Relaxed structures: Mo3Ru3Co2

In Mo3Ru3Co2, every Ru atom was replaced by Al or Pt. Each began in the structure of Mo3Ru3Co2, and the atoms and the lattice relaxed within its symmetry.

Mo3Pt3Co2 (Pmm2), held on the lattice of Mo3Ru3Co2, spin-polarized, relaxed in PBEsol (VASP):
{"group": "Pmm2", "cell": {"a": 2.695, "b": 4.284, "c": 9.264}, "sites": [["Co", "1b", 0, 0.5, 0.8386], ["Co", "1c", 0.5, 0, 0.9146], ["Mo", "1b", 0, 0.5, 0.334], ["Mo", "1c", 0.5, 0, 0.4199], ["Mo", "1d", 0.5, 0.5, 0.0619], ["Pt", "1a", 0, 0, 0.1578], ["Pt", "1a", 0, 0, 0.6836], ["Pt", "1d", 0.5, 0.5, 0.5897]]}
